Relaxed structures: La4Zr3O12

In La4Zr3O12, a fraction x of the Zr atoms was replaced by Hf. Every composition used one cell of 19 atoms with 3 of these sites, and the atoms and the lattice relaxed.

La4Hf2ZrO12 (R-3), relaxed in PBEsol (Quantum ESPRESSO):
{"group": "R-3", "cell": {"a": 5.786, "c": 26.46}, "sites": [["Hf", "6c", 0, 0, 0.424], ["La", "6c", 0, 0, 0.1392], ["La", "6c", 0, 0, 0.2822], ["O", "18f", 0.006, 0.5858, 0.2912], ["O", "18f", 0.0197, 0.4185, 0.8768], ["Zr", "3a", 0, 0, 0]]}

La4Hf3O12 (R-3), relaxed in PBEsol (Quantum ESPRESSO) (doubtful):
{"group": "R-3", "cell": {"a": 5.777, "c": 26.448}, "sites": [["Hf", "3a", 0, 0, 0], ["Hf", "6c", 0, 0, 0.4238], ["La", "6c", 0, 0, 0.139], ["La", "6c", 0, 0, 0.2822], ["O", "18f", 0.0041, 0.5837, 0.2913], ["O", "18f", 0.0198, 0.4193, 0.8768]]}
